Relaxed structures: NbMo3

In NbMo3, every Mo atom was replaced by Ta, W or Re. Each began in the structure of NbMo3, and the atoms and the lattice relaxed within its symmetry.

NbRe3 (P4/mmm), unstable to distortion according to a learned potential, relaxed in PBEsol (VASP):
{"group": "P4/mmm", "cell": {"a": 4.424, "c": 3.114}, "sites": [["Nb", "1b", 0, 0, 0.5], ["Re", "1d", 0.5, 0.5, 0.5], ["Re", "2f", 0, 0.5, 0]]}
